Relaxed structures from a DFT study of interstitial Cl in WO3 (P21/c)

They can include metastable forms and reference structures, such as a clean host or a free molecule. Learned potentials proposed many of the starting structures, and made any amorphous part.

A periodic cell (ClO48W16, charge -1), relaxed in r2SCAN:
65
Lattice="0 -10.3897 0 10.5708 0 0.0118 5.0934 -5.1948 7.7434" pbc="T T T"
O 4 -6.785 0.044
O 9.204 -6.707 0.095
O 3.927 -1.71 0.078
O 9.254 -1.7 0.074
O 5 -5.006 1.624
O 7.754 -10.605 1.704
O 10.3 -10.224 1.7
W 1.208 -9.191 1.679
W 6.6 -9.206 1.726
O 2.418 -5.409 1.661
O 10.308 -4.963 1.745
W 1.279 -4.002 1.68
W 6.492 -3.986 1.667
O 2.408 -10.59 1.79
O 7.681 -5.37 1.828
O 5.117 -10.232 1.859
O 10.772 -7.562 2.125
O 5.484 -2.365 2.108
W 3.914 -11.795 2.214
W 9.22 -11.835 2.232
O 2.78 -7.999 2.196
O 8.107 -7.991 2.209
O 5.482 -7.586 2.19
W 3.939 -6.616 2.209
W 9.227 -6.567 2.24
O 2.801 -2.835 2.222
O 8.07 -2.83 2.238
O 10.781 -2.387 2.217
O 11.679 -9.367 3.836
O 11.877 -4.231 3.823
O 6.236 -4.11 3.759
O 3.898 -11.42 3.936
O 9.16 -11.375 3.927
O 6.59 -9.392 3.858
O 3.883 -6.168 3.905
O 9.263 -6.226 3.95
O 10.282 -13.172 5.506
O 7.601 -12.869 5.534
O 12.877 -7.589 5.543
W 6.356 -3.808 5.488
W 11.797 -3.833 5.536
O 12.906 -12.789 5.608
W 6.507 -8.989 5.571
W 11.656 -8.952 5.551
O 4.95 -7.991 5.557
O 10.198 -7.933 5.65
O 7.665 -5.246 5.558
O 4.868 -13.169 5.659
O 7.678 -7.66 5.651
O 10.774 -5.481 5.924
O 13.223 -10.175 6.007
W 9.137 -11.647 6.06
W 14.387 -11.54 6.116
O 5.342 -10.565 6.067
O 10.61 -10.573 6.058
O 7.928 -10.285 6.069
W 14.398 -6.465 6.106
O 5.267 -5.374 6.085
O 13.262 -5.023 6.093
W 9.103 -6.204 6.181
Cl 8.999 -14.621 7.463
O 6.342 -14.033 7.701
O 11.721 -14.023 7.744
O 6.404 -8.773 7.716
O 11.738 -8.802 7.696

A periodic cell (ClO48W16, charge +1), relaxed in r2SCAN:
65
Lattice="0 -10.3897 0 10.5708 0 0.0118 5.0934 -5.1948 7.7434" pbc="T T T"
O 4.027 -6.822 0.024
O 4.09 -1.59 0.046
O 9.421 -6.824 0.082
O 9.329 -1.595 0.058
O 2.374 -10.637 1.569
O 7.657 -10.645 1.645
W 1.252 -9.23 1.632
W 6.54 -9.236 1.642
O 2.452 -5.353 1.561
O 7.598 -5.388 1.587
W 1.253 -4.009 1.616
O 10.265 -10.154 1.746
O 4.994 -4.956 1.73
O 10.28 -4.996 1.749
W 6.415 -3.841 1.681
O 4.963 -10.154 1.773
O 2.819 -8.058 2.037
O 8.095 -8.036 2.011
W 8.959 -6.45 2.106
O 8.087 -2.85 2.119
O 2.801 -2.796 2.063
W 9.227 -11.813 2.189
W 3.87 -11.744 2.2
O 5.504 -7.557 2.151
W 3.957 -6.629 2.151
O 10.769 -2.368 2.177
O 5.472 -2.317 2.256
O 10.793 -7.545 2.358
Cl 11.597 -6.714 3.546
O 11.87 -9.487 3.834
O 6.579 -9.379 3.783
O 8.905 -6.208 3.839
O 6.554 -4.238 3.802
O 11.889 -4.071 3.799
O 3.739 -11.391 3.909
O 9.104 -11.406 3.897
O 3.84 -6.248 3.865
O 4.911 -13.222 5.511
O 10.178 -13.218 5.512
W 11.736 -9.078 5.544
W 6.432 -9.008 5.499
O 4.906 -8.029 5.489
W 6.462 -3.853 5.516
W 11.712 -3.789 5.527
O 7.584 -12.817 5.584
O 10.17 -8.076 5.574
O 7.578 -7.612 5.628
O 12.883 -12.811 5.697
O 12.92 -7.709 5.706
O 5.363 -10.62 5.939
O 10.613 -5.424 5.893
O 10.643 -10.637 6.011
O 5.342 -5.42 5.978
O 13.207 -5.082 6.018
W 9.098 -11.614 6.057
W 14.44 -11.648 6.096
O 13.23 -10.271 6.142
O 7.95 -10.22 6.066
W 9.128 -6.458 6.069
W 14.403 -6.435 6.079
O 7.938 -5.045 6.08
O 11.588 -14.071 7.663
O 6.297 -13.976 7.686
O 6.295 -8.801 7.653
O 11.571 -8.741 7.71

A periodic cell (ClO48W16, charge +3), relaxed in r2SCAN:
65
Lattice="0 -10.3897 0 10.5708 0 0.0118 5.0934 -5.1948 7.7434" pbc="T T T"
O 5.989 -8.849 0.049
O 9.509 -6.546 0.092
O 9.255 -1.714 0.063
O 4.223 -1.305 0.061
O 7.668 -10.591 1.606
O 10.318 -10.206 1.619
O 2.438 -5.459 1.556
O 4.983 -5.043 1.629
W 1.127 -9.037 1.695
W 1.383 -4.035 1.7
W 6.377 -3.881 1.68
O 2.442 -10.515 1.765
O 8.04 -7.965 1.822
O 7.713 -5.318 1.758
O 2.793 -2.801 1.795
W 9.266 -1.489 1.996
W 6.685 -9.209 2.12
O 10.373 -4.972 2.112
W 3.815 -11.629 2.2
O 5.077 -10.185 2.176
O 10.687 -7.591 2.182
W 9.113 -6.405 2.184
O 8.069 -2.789 2.205
O 5.418 -2.404 2.163
O 10.767 -2.39 2.224
O 2.77 -7.938 2.264
W 3.95 -6.581 2.333
O 5.449 -7.56 2.364
O 9.089 -11.213 3.823
O 6.438 -4.239 3.823
O 12.201 -4.034 3.792
O 3.637 -11.663 3.938
O 11.765 -9.411 3.852
O 6.884 -9.259 3.932
O 8.944 -6.445 3.933
O 3.795 -6.039 4.004
O 10.269 -13.15 5.299
O 7.638 -12.822 5.489
O 4.915 -7.96 5.485
O 12.879 -7.564 5.546
W 6.601 -3.919 5.541
W 11.753 -3.757 5.464
W 9.112 -11.471 5.634
W 11.926 -9.105 5.573
O 4.93 -13.257 5.69
O 5.37 -10.605 5.741
O 10.215 -8.054 5.692
O 10.651 -5.361 5.723
W 6.369 -8.932 5.764
O 7.582 -7.621 5.936
O 12.862 -12.802 5.962
O 10.635 -10.62 6.016
O 13.292 -10.212 6
W 9.287 -6.544 6.043
O 7.934 -5.077 5.958
W 14.543 -11.757 6.083
W 14.337 -6.318 6.084
O 5.292 -5.39 6.095
O 7.959 -10.241 6.182
O 13.163 -4.984 6.26
O 6.483 -13.951 7.72
Cl 9.495 -13.869 7.742
O 9.186 -12.303 7.677
O 6.103 -8.966 7.699
O 11.701 -8.788 7.71

A periodic cell (ClO48W16, atomic moments summing to 0.9 μB), relaxed in r2SCAN:
65
Lattice="0 -10.3897 0 10.5708 0 0.0118 5.0934 -5.1948 7.7434" pbc="T T T"
O 4.05 -6.784 0.043
O 9.204 -6.781 0.04
O 3.942 -1.646 0.041
O 9.257 -1.642 0.055
Cl 1.403 -6.122 0.226
W 6.54 -9.244 1.646
W 1.179 -4.036 1.576
O 2.42 -10.564 1.707
O 7.711 -10.622 1.701
O 5.02 -10.219 1.661
O 10.302 -10.209 1.701
W 1.226 -9.184 1.692
O 7.654 -5.402 1.701
O 5.03 -5.006 1.687
W 6.518 -3.97 1.662
O 10.158 -4.889 1.798
O 2.524 -5.292 1.974
W 3.879 -11.813 2.195
W 9.234 -11.823 2.207
O 2.788 -7.969 2.183
O 8.053 -8.016 2.192
O 5.509 -7.616 2.172
O 10.699 -7.595 2.22
W 4.001 -6.622 2.241
W 9.156 -6.588 2.232
O 2.737 -2.804 2.167
O 8.073 -2.825 2.199
O 5.447 -2.396 2.175
O 10.766 -2.415 2.169
O 6.479 -9.443 3.804
O 11.776 -9.408 3.832
O 6.484 -4.216 3.838
O 11.735 -4.212 3.822
O 3.846 -11.388 3.904
O 9.204 -11.403 3.913
O 9.116 -6.168 3.936
O 4.001 -6.223 3.95
O 12.865 -12.803 5.544
W 6.476 -9.005 5.502
W 11.716 -8.958 5.531
O 7.584 -7.58 5.488
O 12.871 -7.58 5.543
W 6.438 -3.787 5.54
W 11.743 -3.85 5.528
O 4.905 -13.199 5.584
O 10.196 -13.22 5.591
O 7.599 -12.793 5.569
O 4.903 -8.025 5.558
O 10.165 -8.016 5.557
O 5.301 -10.571 5.993
O 10.664 -10.589 6.046
O 7.992 -10.188 5.962
O 13.215 -10.191 6.049
O 13.25 -5.039 6.003
W 9.183 -11.614 6.061
W 14.342 -11.595 6.06
W 9.097 -6.399 6.082
W 14.456 -6.434 6.087
O 5.365 -5.401 6.086
O 10.629 -5.423 6.052
O 7.948 -5.008 6.08
O 6.385 -14.022 7.713
O 11.716 -14.013 7.688
O 11.679 -8.755 7.692
O 6.395 -8.609 7.671

A periodic cell (ClO48W16, charge +3), relaxed in r2SCAN:
65
Lattice="0 -10.3897 0 10.5708 0 0.0118 5.0934 -5.1948 7.7434" pbc="T T T"
O 9.291 -6.841 0.044
O 3.961 -1.617 0.024
O 3.633 -6.741 0.102
O 6.665 -3.415 0.057
O 10.343 -10.16 1.479
W 1.245 -9.16 1.535
O 2.463 -10.505 1.632
O 5.084 -10.22 1.623
O 5.012 -4.995 1.626
O 10.357 -5.034 1.626
W 1.175 -3.878 1.618
W 6.446 -9.046 1.66
O 7.724 -5.358 1.69
O 10.719 -2.364 1.797
W 9.029 -1.361 1.785
O 5.433 -7.527 1.855
W 6.49 -4.073 1.902
O 2.42 -5.368 2.004
O 7.743 -10.524 2.056
W 3.938 -11.781 2.186
O 8.069 -7.958 2.198
O 10.809 -7.617 2.203
W 3.76 -6.572 2.177
W 9.263 -6.613 2.201
O 2.756 -2.763 2.169
O 5.468 -2.397 2.224
O 2.771 -8.037 2.324
O 8.1 -2.785 2.269
O 9.757 -11.398 3.842
O 6.278 -9.21 3.785
O 6.469 -4.302 3.814
O 11.583 -4.008 3.807
O 3.822 -11.339 3.886
Cl 11.348 -11.232 3.887
O 11.654 -9.656 3.935
O 4.128 -6.314 3.924
O 9.202 -6.165 3.893
O 7.666 -12.788 5.359
O 4.963 -13.164 5.515
W 6.556 -9.081 5.508
O 7.592 -7.602 5.519
O 12.871 -7.63 5.474
W 11.809 -3.89 5.545
W 6.498 -14.112 5.554
O 12.926 -12.853 5.571
O 10.18 -8.028 5.588
O 7.954 -10.29 5.68
O 13.233 -5.091 5.748
O 10.223 -13.171 5.85
O 4.919 -8.013 5.827
W 3.986 -6.442 5.866
O 5.305 -10.566 6.024
W 11.73 -8.869 6
O 10.614 -5.395 6.034
O 7.925 -5.003 6.024
W 14.392 -11.592 6.091
O 13.138 -10.26 6.094
W 9.098 -6.397 6.064
O 5.346 -5.352 6.142
W 9.18 -11.675 6.176
O 10.524 -10.525 6.36
O 6.503 -13.834 7.597
O 6.627 -8.98 7.649
O 11.899 -14.156 7.688
O 14.024 -6.694 7.72

A periodic cell (ClO48W16, charge +1), relaxed in r2SCAN:
65
Lattice="0 -10.3897 0 10.5708 0 0.0118 5.0934 -5.1948 7.7434" pbc="T T T"
O 3.966 -6.877 0.048
O 9.262 -6.95 0.086
O 9.227 -1.66 0.062
O 5.098 -10.288 1.501
O 2.434 -10.564 1.595
W 1.226 -9.22 1.604
W 6.448 -9.107 1.627
O 7.728 -5.436 1.636
O 10.278 -5.045 1.628
O 7.725 -10.564 1.726
O 10.304 -10.236 1.669
O 2.425 -5.321 1.722
O 5.047 -5.044 1.687
W 6.573 -4.051 1.657
W 1.113 -3.922 1.665
W 3.939 -1.525 1.875
O 2.672 -7.923 2.087
O 5.408 -7.644 2.122
W 9.086 -11.728 2.209
O 8.05 -8.004 2.237
O 10.724 -7.617 2.223
W 9.21 -6.647 2.214
W 3.8 -6.508 2.159
O 2.761 -2.813 2.199
O 8.043 -2.831 2.209
O 5.442 -2.45 2.192
O 10.715 -2.403 2.166
O 3.874 -11.204 3.758
Cl 3.843 -9.539 3.805
O 6.576 -9.473 3.843
O 11.653 -9.463 3.834
O 6.503 -4.288 3.822
O 11.738 -4.285 3.813
O 9.145 -11.398 3.933
O 3.864 -6.264 3.899
O 9.153 -6.147 3.936
O 4.867 -13.173 5.433
O 12.914 -12.828 5.446
O 7.575 -12.844 5.548
W 11.669 -9.042 5.537
O 7.623 -7.638 5.516
W 11.878 -3.905 5.522
W 6.366 -3.807 5.507
O 10.223 -13.264 5.606
W 6.612 -9.133 5.559
O 10.184 -8.011 5.569
O 12.899 -7.695 5.562
O 5.004 -7.998 5.662
W 9.099 -6.371 5.955
O 13.204 -5.092 5.999
W 9.201 -11.786 6.068
O 5.293 -10.613 6.09
O 10.581 -10.615 6.085
O 7.937 -10.295 6.073
W 14.482 -6.575 6.083
O 5.286 -5.373 6.051
O 10.597 -5.408 6.076
O 7.907 -5.046 6.077
W 14.382 -11.64 6.154
O 13.134 -10.337 6.159
O 6.308 -13.96 7.649
O 11.764 -13.939 7.672
O 6.417 -8.778 7.702
O 11.667 -8.778 7.711
O 9.024 -6.925 7.746

A periodic cell (ClO48W16, atomic moments summing to 0.8 μB), relaxed in r2SCAN:
65
Lattice="0 -10.3897 0 10.5708 0 0.0118 5.0934 -5.1948 7.7434" pbc="T T T"
O 3.983 -6.81 0.049
O 9.288 -6.693 0.035
O 9.264 -1.552 0.029
O 3.993 -1.659 0.053
O 2.505 -10.56 1.644
O 7.748 -5.345 1.632
W 6.59 -3.972 1.642
W 1.162 -3.871 1.645
O 5.052 -10.204 1.698
W 1.347 -9.177 1.676
W 6.435 -9.052 1.67
O 2.431 -5.329 1.709
O 5.059 -4.971 1.689
O 10.325 -4.994 1.653
O 7.738 -10.496 1.757
O 10.445 -10.261 1.802
O 10.727 -2.386 2.141
W 3.957 -11.81 2.202
W 9.131 -11.662 2.206
O 2.793 -7.956 2.205
O 5.436 -7.552 2.158
O 10.742 -7.587 2.223
W 9.238 -6.577 2.248
W 3.844 -6.46 2.176
O 2.785 -2.788 2.197
O 8.073 -2.762 2.159
O 5.49 -2.381 2.223
O 8.005 -7.89 2.274
O 6.495 -9.415 3.826
O 11.832 -9.426 3.836
O 6.577 -4.234 3.809
O 11.727 -4.205 3.79
O 9.16 -11.357 3.93
O 3.855 -11.328 3.904
O 3.902 -6.145 3.897
O 9.184 -6.086 3.932
O 4.98 -13.132 5.432
O 12.887 -12.811 5.529
W 6.571 -9.057 5.537
W 11.699 -8.97 5.528
O 10.172 -7.993 5.505
O 7.601 -7.571 5.509
O 12.894 -7.625 5.548
W 11.805 -3.879 5.508
W 6.455 -3.779 5.501
O 10.202 -13.205 5.572
O 7.624 -12.786 5.555
O 4.926 -8.018 5.581
O 13.144 -5.14 5.864
W 14.4 -11.545 6.019
O 5.344 -10.565 6.018
O 7.964 -10.216 6.019
W 14.497 -6.505 6.033
O 5.349 -5.378 5.986
W 9.206 -11.695 6.068
O 10.641 -10.583 6.061
O 13.225 -10.196 6.059
W 9.109 -6.383 6.096
O 10.607 -5.383 6.07
O 7.941 -5.012 6.102
Cl 14.293 -14.118 7.697
O 6.48 -13.951 7.713
O 11.556 -13.944 7.692
O 6.417 -8.735 7.668
O 11.673 -8.733 7.678

A periodic cell (ClO48W16, charge -1), relaxed in r2SCAN:
65
Lattice="0 -10.3897 0 10.5708 0 0.0118 5.0934 -5.1948 7.7434" pbc="T T T"
O 3.948 -6.796 0.019
O 9.225 -1.597 0.043
O 9.428 -6.747 0.068
O 4.035 -1.556 0.074
O 10.401 -10.218 1.617
W 1.327 -9.194 1.637
W 6.403 -9.079 1.617
O 7.851 -7.809 1.649
O 2.468 -10.591 1.705
O 7.699 -10.496 1.693
O 2.409 -5.364 1.686
O 5.071 -5.019 1.67
W 6.618 -4.053 1.688
W 1.119 -3.933 1.676
O 5.001 -10.227 1.805
O 7.802 -5.376 1.774
O 10.314 -5.055 1.831
O 10.922 -7.495 2.036
O 2.772 -2.828 2.083
O 10.709 -2.376 2.142
W 3.954 -11.856 2.21
W 9.12 -11.691 2.165
O 2.813 -7.99 2.225
O 5.38 -7.575 2.153
W 3.826 -6.487 2.201
O 8.054 -2.756 2.193
O 5.48 -2.443 2.188
W 9.248 -6.797 2.317
Cl 9.149 -8.768 3.592
O 6.458 -9.275 3.811
O 6.539 -4.259 3.84
O 11.855 -4.136 3.83
O 3.839 -11.502 3.935
O 9.152 -11.405 3.894
O 11.861 -9.393 3.861
O 3.856 -6.078 3.917
O 9.14 -6.115 3.964
O 10.163 -13.168 5.482
O 7.587 -12.756 5.515
W 6.393 -8.946 5.535
O 4.874 -7.966 5.545
O 12.906 -7.553 5.547
W 11.684 -3.756 5.544
O 4.941 -13.26 5.623
W 11.92 -9.07 5.589
W 6.6 -3.877 5.557
O 12.858 -12.763 5.714
O 7.576 -7.558 5.681
O 10.321 -7.976 5.793
O 5.39 -10.601 5.939
O 10.645 -10.579 6.04
O 7.946 -10.171 6.044
O 13.314 -10.216 6.034
O 10.663 -5.386 5.963
O 8.005 -4.991 6.05
W 14.533 -11.729 6.085
W 9.11 -11.545 6.063
W 9.23 -6.503 6.079
W 14.394 -6.331 6.086
O 5.374 -5.399 6.071
O 13.241 -4.949 6.1
O 11.403 -14.06 7.62
O 6.521 -13.978 7.672
O 6.254 -8.826 7.682
O 11.824 -8.833 7.72

A periodic cell (ClO120W40, charge -1), relaxed in r2SCAN:
161
Lattice="5.0934 -10.3897 7.7434 -10.3788 -5.1948 -7.7494 5.4774 -10.3897 -7.7316" pbc="T T T"
W -3.649 -14.379 -13.816
O -3.689 -14.619 -11.659
O -1.017 -16.559 -11.547
O -6.281 -11.374 -11.542
W -3.727 -14.191 -9.953
W 1.548 -14.196 -9.952
O -2.569 -12.806 -9.953
O 0.031 -18.391 -9.892
O -2.534 -17.997 -9.917
O -5.253 -13.19 -9.912
O 0.022 -13.19 -9.905
W -1.037 -22.002 -9.38
O -2.148 -20.566 -9.43
W -1.06 -16.797 -9.384
O -4.83 -15.784 -9.448
O 0.463 -15.788 -9.411
O -2.226 -15.398 -9.415
W -6.328 -11.586 -9.391
W -1.053 -11.594 -9.402
O -4.833 -10.569 -9.403
O -7.518 -10.216 -9.415
O -2.247 -10.233 -9.422
O 1.52 -19.16 -7.761
O -3.769 -13.959 -7.788
O 1.555 -13.964 -7.814
O -3.772 -8.756 -7.766
O -1.104 -22.406 -7.67
O -1.13 -17.219 -7.68
O -6.401 -12.024 -7.687
O -1.153 -12.014 -7.701
O 4.134 -12.008 -7.693
O -6.43 -6.831 -7.68
O -0.089 -15.37 -6.134
O 5.209 -15.359 -6.056
W -3.838 -14.369 -6.077
W 1.427 -14.362 -6.104
O -5.373 -10.172 -6.06
O -0.087 -10.165 -6.083
O 5.208 -10.178 -6.065
W -3.849 -9.178 -6.063
W 1.44 -9.18 -6.061
O -5.381 -4.993 -6.051
O 2.619 -20.956 -6.013
O -0.051 -20.573 -6.022
W 1.456 -19.559 -6.049
O -2.676 -15.768 -6.048
O 2.595 -15.75 -5.976
O -2.692 -10.586 -6.049
O 2.603 -10.581 -6.032
O -7.963 -5.387 -6.046
O 0.372 -12.73 -5.663
O 0.379 -17.95 -5.551
O -4.903 -12.766 -5.564
O 5.657 -12.773 -5.572
O -7.593 -7.984 -5.557
O -4.911 -7.574 -5.553
O 2.981 -23.57 -5.534
O 0.398 -23.168 -5.542
W -1.142 -22.182 -5.506
O -2.3 -18.36 -5.522
O 2.98 -18.36 -5.524
W -1.152 -16.956 -5.528
W 4.136 -16.963 -5.51
O -2.306 -13.181 -5.543
O 2.965 -13.178 -5.547
W -6.443 -11.779 -5.531
W -1.171 -11.766 -5.544
W 4.118 -11.786 -5.547
O -2.319 -8.015 -5.507
O 2.987 -7.991 -5.52
O 0.365 -7.61 -5.53
W -6.449 -6.584 -5.523
W -1.171 -6.61 -5.507
O 1.19 -14.471 -4.016
O 1.418 -19.766 -3.894
O -3.878 -14.605 -3.923
O 6.758 -14.591 -3.948
O -3.903 -9.427 -3.913
O 1.382 -9.418 -3.911
O -3.907 -4.216 -3.93
O 4.094 -21.747 -3.812
O 4.169 -16.589 -3.809
O -1.202 -16.523 -3.826
O -6.482 -11.362 -3.824
O -1.185 -11.361 -3.832
O 4.078 -11.37 -3.836
O -1.219 -6.201 -3.797
W 1.297 -14.201 -2.287
W 1.396 -19.35 -2.181
W 6.591 -19.323 -2.175
O -0.147 -18.345 -2.156
O -2.776 -17.997 -2.193
O 7.806 -17.968 -2.154
O 2.559 -15.634 -2.172
W -3.921 -14.196 -2.213
W 6.692 -14.216 -2.232
O -5.463 -13.205 -2.179
O 5.212 -13.153 -2.234
O 2.519 -12.861 -2.212
O -2.792 -12.78 -2.191
W -3.931 -9.012 -2.203
W 1.357 -8.997 -2.201
O -2.777 -7.61 -2.185
O 2.519 -7.614 -2.183
W 1.342 -3.807 -2.185
O -0.174 -2.809 -2.171
O -2.775 -2.41 -2.223
O 5.123 -18.305 -2.083
O 2.595 -18.041 -2.115
O -0.225 -13.167 -2.144
O -0.173 -8.001 -2.149
O 5.705 -15.87 -1.832
O 5.541 -20.953 -1.656
O 8.136 -20.589 -1.7
O -5.043 -15.781 -1.689
O -2.479 -15.417 -1.68
W 4.043 -11.6 -1.696
O -4.98 -10.618 -1.67
O 0.267 -10.589 -1.659
O -2.409 -10.187 -1.699
O 2.862 -10.229 -1.745
W -1.262 -6.409 -1.657
O 0.261 -5.406 -1.666
O -2.417 -5.006 -1.72
W -1.282 -16.808 -1.644
W 4.027 -16.603 -1.554
O 0.146 -15.711 -1.648
W -1.251 -11.592 -1.647
Cl 3.924 -14.61 -0.315
O 1.247 -14.002 -0.051
O 6.634 -19.142 -0.02
O -3.959 -13.953 -0.044
O 6.66 -14.031 -0.015
O 3.968 -11.912 0.033
O 1.358 -8.792 -0.041
O 1.332 -3.559 -0.048
O 3.949 -17.306 0.08
O -1.339 -11.993 0.064
O -1.357 -6.797 0.054
O 7.768 -15.778 1.73
W 1.232 -14.383 1.659
W 6.592 -14.393 1.706
O 2.42 -10.567 1.742
O -0.262 -10.178 1.683
O 5.023 -10.173 1.701
W 1.255 -9.174 1.675
O 2.419 -5.387 1.679
W 1.261 -3.985 1.659
O 2.405 -15.791 1.753
O 5.122 -15.453 1.839
O 5.458 -12.796 2.145
O 0.193 -7.562 2.118
O 2.769 -13.169 2.162
O 0.18 -12.776 2.172
W -1.352 -11.777 2.21
W 3.938 -11.786 2.202
O 2.786 -7.98 2.211
O 1.152 -9.344 3.839
O 6.535 -14.602 3.852
O 3.903 -11.389 3.915
W 3.814 -11.575 6.072

A periodic cell (ClO120W40, charge +1), relaxed in r2SCAN:
161
Lattice="5.0934 -10.3897 7.7434 -10.3788 -5.1948 -7.7494 5.4774 -10.3897 -7.7316" pbc="T T T"
W -3.614 -14.457 -13.801
O -1.027 -16.567 -11.556
O -3.633 -14.663 -11.623
O -6.527 -11.376 -11.619
O 0.019 -18.41 -9.943
O -2.575 -18.017 -9.913
W -3.766 -14.249 -9.905
W 1.546 -14.22 -9.938
O -5.3 -13.253 -9.869
O 0.028 -13.213 -9.906
O -2.556 -12.887 -9.762
O -4.842 -10.614 -9.533
O -2.248 -10.252 -9.459
W -1.057 -21.984 -9.387
O -2.218 -20.599 -9.374
W -1.061 -16.815 -9.387
O -4.82 -15.838 -9.411
O 0.468 -15.813 -9.42
O -2.233 -15.443 -9.384
W -6.365 -11.611 -9.403
W -1.061 -11.629 -9.385
O -7.518 -10.209 -9.419
O 1.468 -19.148 -7.798
O -3.815 -14.017 -7.755
O 1.49 -13.964 -7.766
O -3.795 -8.814 -7.778
O -1.043 -22.395 -7.661
O -1.102 -17.229 -7.679
O -6.361 -11.966 -7.685
O -1.065 -11.974 -7.661
O 4.185 -12.015 -7.657
O -6.379 -6.834 -7.68
O 2.672 -20.922 -6.126
W 1.466 -19.574 -6.094
W 1.423 -14.356 -6.058
O 2.59 -10.616 -6.05
W -3.823 -9.2 -6.063
W 1.451 -9.216 -6.071
O -7.978 -5.461 -6.092
O -0.065 -20.573 -6.018
O -2.688 -15.799 -6.025
O 2.598 -15.768 -6.044
O -0.088 -15.371 -6.034
O 5.204 -15.354 -6.028
W -3.845 -14.403 -6.044
O -2.686 -10.609 -6.05
O -5.366 -10.166 -6.007
O -0.095 -10.17 -5.996
O 5.189 -10.16 -5.988
O -5.372 -4.985 -6.044
O 3.028 -23.626 -5.669
O 3.011 -8.02 -5.652
W -1.422 -22.014 -5.615
O -2.306 -18.406 -5.567
O 2.987 -18.35 -5.583
O 0.383 -17.963 -5.571
O -2.298 -13.197 -5.565
O -7.565 -8.011 -5.554
O -2.28 -8.01 -5.561
W -1.15 -16.994 -5.525
W 4.082 -16.917 -5.519
O 2.984 -13.199 -5.537
O -4.897 -12.762 -5.538
O 0.385 -12.767 -5.524
O 5.675 -12.765 -5.523
W -6.427 -11.78 -5.522
W -1.166 -11.79 -5.517
W 4.133 -11.799 -5.499
O -4.873 -7.58 -5.533
O 0.411 -7.565 -5.541
W -6.408 -6.616 -5.524
W -1.133 -6.609 -5.521
O 0.432 -23.123 -5.392
Cl 1.225 -22.305 -4.18
O 1.475 -19.661 -3.918
O -3.863 -14.603 -3.895
O 1.417 -14.628 -3.904
O 6.704 -14.62 -3.899
O -3.84 -9.428 -3.917
O 1.452 -9.394 -3.918
O -3.872 -4.229 -3.917
O 4.048 -21.835 -3.838
O -1.22 -16.592 -3.816
O 4.048 -16.555 -3.803
O -6.523 -11.386 -3.809
O -1.248 -11.385 -3.807
O 4.051 -11.379 -3.795
O -1.214 -6.187 -3.816
W 1.358 -19.368 -2.189
W 6.631 -19.391 -2.183
O -0.18 -18.401 -2.162
O 5.111 -18.386 -2.176
O -2.774 -17.999 -2.162
W -3.948 -14.205 -2.185
W 1.342 -14.214 -2.197
W 6.627 -14.2 -2.196
O -5.467 -13.205 -2.181
O -0.174 -13.213 -2.188
O 5.101 -13.213 -2.172
O 2.504 -12.809 -2.162
W -3.928 -9.002 -2.212
W 1.348 -9.015 -2.204
O -0.178 -8.02 -2.184
O -2.77 -7.611 -2.174
W 1.35 -3.808 -2.2
O -0.173 -2.809 -2.177
O -2.769 -2.432 -2.16
O 2.518 -17.983 -2.085
O 7.799 -18.001 -2.107
O -2.781 -12.813 -2.129
O 2.498 -7.613 -2.125
O 5.543 -20.999 -1.728
O -5.025 -15.809 -1.704
O 0.274 -15.809 -1.684
O 5.581 -15.801 -1.663
O -2.419 -15.41 -1.659
O 2.889 -15.394 -1.661
W -1.254 -11.602 -1.664
O -5.005 -10.613 -1.72
O 0.284 -10.615 -1.718
O -2.407 -10.208 -1.662
O 2.872 -10.205 -1.654
W -1.247 -6.411 -1.658
O 0.277 -5.411 -1.699
O -2.412 -5.021 -1.674
O 8.142 -20.609 -1.644
W -1.26 -16.801 -1.643
W 4.045 -16.785 -1.625
W 4.004 -11.619 -1.635
O 6.549 -19.206 -0.039
O -4.035 -13.998 -0.023
O 1.319 -13.986 -0.037
O 6.541 -13.903 -0.024
O -1.249 -12.002 0.047
O 1.27 -8.762 -0.035
O 1.314 -3.576 -0.034
O 4.018 -17.192 0.084
O 3.955 -12.014 0.078
O -1.287 -6.809 0.053
O 7.601 -15.758 1.648
O 2.418 -15.801 1.696
O 4.997 -15.33 1.726
W 1.268 -14.411 1.668
W 6.391 -14.177 1.701
O 2.376 -10.567 1.71
O -0.259 -10.162 1.733
W 1.188 -9.076 1.686
O 2.412 -5.396 1.697
W 1.271 -3.99 1.673
O 4.994 -10.165 1.75
O 2.793 -13.2 2.207
O 0.222 -12.765 2.18
O 5.445 -12.687 2.206
W -1.316 -11.812 2.175
W 3.777 -11.683 2.224
O 2.804 -7.994 2.158
O 0.191 -7.533 2.191
O 6.506 -14.584 3.825
O 1.246 -9.375 3.832
O 3.809 -11.347 3.941
W 3.825 -11.611 6.108
